Computed properties of TiMoCS (P-6m2)

The starting structure is that of Nb2SC (P6_3/mmc), with Nb replaced by equal parts of Ti and Mo in one ordered arrangement.

Structure relaxed by PBE in the program VASP. Relaxed separately: the machine-learned potential PET-OMat-S.

Computing times, on virtual CPUs of a shared server
Method | k-points | One run
PBE (VASP) | 13×13×3 | 1.9 min on 1 CPU
PET-OMat-S | n/a | under 1 s on 1 CPU
One run is the wall time to compute the 8-atom cell from scratch, at fixed geometry with those k-points, plus any analysis of its bands, orbitals and charges, which differs between methods.

The density of states is a broadened average over interpolated bands, and can be 20% or more from the value at the Fermi level itself. The formation energy's elemental references include diamond-cubic C and the S8 molecule.

{"space_group": "P-6m2 (No. 187)", "abc_angstrom": [3.213, 3.213, 11.361], "angles": [90, 90, 120], "sites": [["C", "2g", 0, 0, 0.2456], ["S", "1d", 0.3333, 0.6667, 0.5], ["S", "1e", 0.6667, 0.3333, 0], ["Ti", "2h", 0.3333, 0.6667, 0.1503], ["Mo", "2i", 0.6667, 0.3333, 0.3389]]}

Property | Method and value
Formation energy (eV/atom) | PBE gives −0.788, PET-OMat-S gives −0.805
Volume per atom (Å³) | PBE gives 12.70, PET-OMat-S gives 12.58
Bulk modulus (GPa) | PBE gives 190, PET-OMat-S gives 193
Density of states at E_F (states/eV per atom) | PBE gives 0.46
Shear modulus (GPa) | PBE gives 86, PET-OMat-S gives 103
Highest phonon at Γ (cm⁻¹) | PBE gives 649, PET-OMat-S gives 642

It has no band gap in PBE, and the states at the Fermi level are mainly Mo d and Ti d.

At 0 K, PBE finds no imaginary vibration at the zone centre.